Relaxed structures: ZrHfNiSi3

In ZrHfNiSi3, every Hf atom was replaced by V or Mo. Each began in the structure of ZrHfNiSi3, and the atoms and the lattice relaxed within its symmetry.

ZrHfNiSi3 (Amm2), relaxed in MS-B86bl (VASP):
{"group": "Amm2", "cell": {"a": 3.633, "b": 3.767, "c": 14.137}, "sites": [["Hf", "2a", 0, 0, 0.0967], ["Ni", "2b", 0.5, 0, 0.5583], ["Si", "2a", 0, 0, 0.4564], ["Si", "2a", 0, 0, 0.7438], ["Si", "2b", 0.5, 0, 0.2464], ["Zr", "2b", 0.5, 0, 0.8985]]}

ZrHfNiSi3 (Amm2), relaxed in HSEsol (our DFT code):
{"group": "Amm2", "cell": {"a": 3.64, "b": 3.709, "c": 14.099}, "sites": [["Hf", "2a", 0, 0, 0.0974], ["Ni", "2b", 0.5, 0, 0.5548], ["Si", "2a", 0, 0, 0.4575], ["Si", "2a", 0, 0, 0.7453], ["Si", "2b", 0.5, 0, 0.2468], ["Zr", "2b", 0.5, 0, 0.8982]]}

ZrVNiSi3 (Amm2), relaxed in PBEsol (our DFT code):
{"group": "Amm2", "cell": {"a": 3.614, "b": 3.651, "c": 12.95}, "sites": [["Ni", "2b", 0.5, 0, 0.5761], ["Si", "2a", 0, 0, 0.4664], ["Si", "2a", 0, 0, 0.7325], ["Si", "2b", 0.5, 0, 0.2274], ["V", "2a", 0, 0, 0.0961], ["Zr", "2b", 0.5, 0, 0.9015]]}

ZrVNiSi3 (Amm2), relaxed in MS-B86bl (VASP):
{"group": "Amm2", "cell": {"a": 3.623, "b": 3.694, "c": 13.024}, "sites": [["Ni", "2b", 0.5, 0, 0.5772], ["Si", "2a", 0, 0, 0.4673], ["Si", "2a", 0, 0, 0.7314], ["Si", "2b", 0.5, 0, 0.227], ["V", "2a", 0, 0, 0.0955], ["Zr", "2b", 0.5, 0, 0.9017]]}

ZrVNiSi3 (Amm2), relaxed in HSE06 (our DFT code):
{"group": "Amm2", "cell": {"a": 3.605, "b": 3.716, "c": 12.891}, "sites": [["Ni", "2b", 0.5, 0, 0.577], ["Si", "2a", 0, 0, 0.469], ["Si", "2a", 0, 0, 0.7307], ["Si", "2b", 0.5, 0, 0.2257], ["V", "2a", 0, 0, 0.0954], ["Zr", "2b", 0.5, 0, 0.9022]]}

ZrVNiSi3 (Amm2), relaxed in HSEsol (our DFT code):
{"group": "Amm2", "cell": {"a": 3.58, "b": 3.696, "c": 12.782}, "sites": [["Ni", "2b", 0.5, 0, 0.5775], ["Si", "2a", 0, 0, 0.4687], ["Si", "2a", 0, 0, 0.7305], ["Si", "2b", 0.5, 0, 0.2256], ["V", "2a", 0, 0, 0.0951], ["Zr", "2b", 0.5, 0, 0.9026]]}

ZrMoNiSi3 (Amm2), relaxed in PBEsol (our DFT code):
{"group": "Amm2", "cell": {"a": 3.631, "b": 3.664, "c": 13.228}, "sites": [["Mo", "2a", 0, 0, 0.0993], ["Ni", "2b", 0.5, 0, 0.568], ["Si", "2a", 0, 0, 0.4627], ["Si", "2a", 0, 0, 0.7368], ["Si", "2b", 0.5, 0, 0.2336], ["Zr", "2b", 0.5, 0, 0.8997]]}

ZrMoNiSi3 (Amm2), relaxed in MS-B86bl (VASP):
{"group": "Amm2", "cell": {"a": 3.647, "b": 3.69, "c": 13.312}, "sites": [["Mo", "2a", 0, 0, 0.099], ["Ni", "2b", 0.5, 0, 0.5694], ["Si", "2a", 0, 0, 0.4638], ["Si", "2a", 0, 0, 0.7357], ["Si", "2b", 0.5, 0, 0.2327], ["Zr", "2b", 0.5, 0, 0.8994]]}

ZrMoNiSi3 (Amm2), relaxed in HSE06 (our DFT code):
{"group": "Amm2", "cell": {"a": 3.639, "b": 3.682, "c": 13.263}, "sites": [["Mo", "2a", 0, 0, 0.0988], ["Ni", "2b", 0.5, 0, 0.5696], ["Si", "2a", 0, 0, 0.4656], ["Si", "2a", 0, 0, 0.7353], ["Si", "2b", 0.5, 0, 0.2318], ["Zr", "2b", 0.5, 0, 0.8989]]}

ZrMoNiSi3 (Amm2), relaxed in HSEsol (our DFT code):
{"group": "Amm2", "cell": {"a": 3.615, "b": 3.664, "c": 13.156}, "sites": [["Mo", "2a", 0, 0, 0.0985], ["Ni", "2b", 0.5, 0, 0.5697], ["Si", "2a", 0, 0, 0.465], ["Si", "2a", 0, 0, 0.7353], ["Si", "2b", 0.5, 0, 0.232], ["Zr", "2b", 0.5, 0, 0.8994]]}

ZrMoNiSi3 (Amm2), held on the lattice of ZrHfNiSi3, relaxed in r2SCAN (our DFT code):
{"group": "Amm2", "cell": {"a": 3.651, "b": 3.746, "c": 14.244}, "sites": [["Mo", "2a", 0, 0, 0.1019], ["Ni", "2b", 0.5, 0, 0.5654], ["Si", "2a", 0, 0, 0.4718], ["Si", "2a", 0, 0, 0.7344], ["Si", "2b", 0.5, 0, 0.2313], ["Zr", "2b", 0.5, 0, 0.8952]]}

ZrMoNiSi3 (Amm2), held on the lattice of ZrHfNiSi3, relaxed in PBEsol (our DFT code):
{"group": "Amm2", "cell": {"a": 3.62, "b": 3.747, "c": 14.014}, "sites": [["Mo", "2a", 0, 0, 0.1012], ["Ni", "2b", 0.5, 0, 0.5662], ["Si", "2a", 0, 0, 0.469], ["Si", "2a", 0, 0, 0.7345], ["Si", "2b", 0.5, 0, 0.2325], ["Zr", "2b", 0.5, 0, 0.8968]]}

ZrMoNiSi3 (Amm2), held on the lattice of ZrHfNiSi3, relaxed in MS-B86bl (VASP):
{"group": "Amm2", "cell": {"a": 3.633, "b": 3.768, "c": 14.133}, "sites": [["Mo", "2a", 0, 0, 0.1011], ["Ni", "2b", 0.5, 0, 0.5674], ["Si", "2a", 0, 0, 0.4702], ["Si", "2a", 0, 0, 0.7335], ["Si", "2b", 0.5, 0, 0.2316], ["Zr", "2b", 0.5, 0, 0.8961]]}

ZrMoNiSi3 (Amm2), held on the lattice of ZrHfNiSi3, relaxed in HSE06 (our DFT code):
{"group": "Amm2", "cell": {"a": 3.669, "b": 3.727, "c": 14.233}, "sites": [["Mo", "2a", 0, 0, 0.1016], ["Ni", "2b", 0.5, 0, 0.5664], ["Si", "2a", 0, 0, 0.4733], ["Si", "2a", 0, 0, 0.7338], ["Si", "2b", 0.5, 0, 0.2297], ["Zr", "2b", 0.5, 0, 0.8952]]}

ZrMoNiSi3 (Amm2), held on the lattice of ZrHfNiSi3, relaxed in HSEsol (our DFT code):
{"group": "Amm2", "cell": {"a": 3.639, "b": 3.709, "c": 14.102}, "sites": [["Mo", "2a", 0, 0, 0.1011], ["Ni", "2b", 0.5, 0, 0.5667], ["Si", "2a", 0, 0, 0.4727], ["Si", "2a", 0, 0, 0.7337], ["Si", "2b", 0.5, 0, 0.2299], ["Zr", "2b", 0.5, 0, 0.8959]]}
